Relaxed structures: Au4InAs

In Au4InAs, every As atom was replaced by P or Sb. Each began in the structure of Au4InAs, and the atoms and the lattice relaxed within its symmetry.

Au4InAs (F-43m), unstable to distortion according to a learned potential, relaxed in PBEsol (GPAW):
{"group": "F-43m", "cell": {"a": 7.761}, "sites": [["As", "4c", 0.25, 0.25, 0.25], ["Au", "16e", 0.1249, 0.1249, 0.6249], ["In", "4a", 0, 0, 0]]}

Au4InAs (F-43m), unstable to distortion according to a learned potential, relaxed in PBE (VASP):
{"group": "F-43m", "cell": {"a": 7.867}, "sites": [["As", "4c", 0.25, 0.25, 0.25], ["Au", "16e", 0.1249, 0.1249, 0.6249], ["In", "4a", 0, 0, 0]]}

Au4InSb (F-43m), unstable to distortion according to a learned potential, relaxed in PBE (VASP):
{"group": "F-43m", "cell": {"a": 7.967}, "sites": [["Au", "16e", 0.125, 0.125, 0.625], ["In", "4a", 0, 0, 0], ["Sb", "4c", 0.25, 0.25, 0.25]]}

Au4InP (F-43m), held on the lattice of Au4InAs, relaxed in PBEsol (GPAW):
{"group": "F-43m", "cell": {"a": 7.761}, "sites": [["Au", "16e", 0.1249, 0.1249, 0.6249], ["In", "4a", 0, 0, 0], ["P", "4c", 0.25, 0.25, 0.25]]}
